Monoclinic Ag4PtCu3 from first principles

This crystal was modelled from Pt5Cu3 (R-3m) by replacing 80% of the Pt by Ag in an ordered pattern.

The geometry is from r2SCAN (VASP, 500 eV cutoff) under symmetry constraints. Values from PBEsol (GPAW), the machine-learned potential PET-OMat-S and BEEF-vdW (VASP) follow a separate relaxation.

Computing times, on virtual CPUs of a shared Intel Xeon server
Method | k-points | One run
r2SCAN (VASP) | 9×9×9 | not given
PBEsol (GPAW) | 9×9×9 | 3.4 min on 8 CPUs
BEEF-vdW (VASP) | 9×9×9 | not given
PET-OMat-S | n/a | under 1 s on 1 CPU
One run is the wall time to compute the 8-atom cell from scratch, at fixed geometry with those k-points, plus any analysis of its bands, orbitals and charges, which differs between methods.

BEEF-vdW is a GGA with nonlocal correlation for dispersion forces, fitted with surface chemistry in mind. The density of states is a broadened average over interpolated bands, and can be 20% or more from the value at the Fermi level itself.

data_Ag4PtCu3
_symmetry_space_group_name_H-M 'C2/m'
_symmetry_Int_Tables_number 12
_cell_length_a 9.379
_cell_length_b 5.597
_cell_length_c 5.544
_cell_angle_alpha 90
_cell_angle_beta 124.44
_cell_angle_gamma 90
loop_
_atom_site_label
_atom_site_fract_x
_atom_site_fract_y
_atom_site_fract_z
Cu1 0.25 0.25 0.5
Cu2 0 0.5 0
Ag1 0 0 0
Ag2 0 0.5 0.5
Ag3 0.25 0.25 0
Pt1 0 0 0.5

Formation energy (eV/atom): r2SCAN gives 0.062, PBEsol gives 0.057, PET-OMat-S gives 0.056, BEEF-vdW gives 0.057
Volume per atom (Å³): r2SCAN gives 15.00, PBEsol gives 14.64, PET-OMat-S gives 15.37, BEEF-vdW gives 15.99
Bulk modulus (GPa): PET-OMat-S gives 121
Density of states within 0.4 eV of E_F (states/eV per atom): r2SCAN gives 0.26, PBEsol gives 0.28, BEEF-vdW gives 0.28

It has no band gap in r2SCAN.

At 0 K, PET-OMat-S finds no imaginary vibration in a supercell of 64 atoms. In r2SCAN it is unstable against its elements.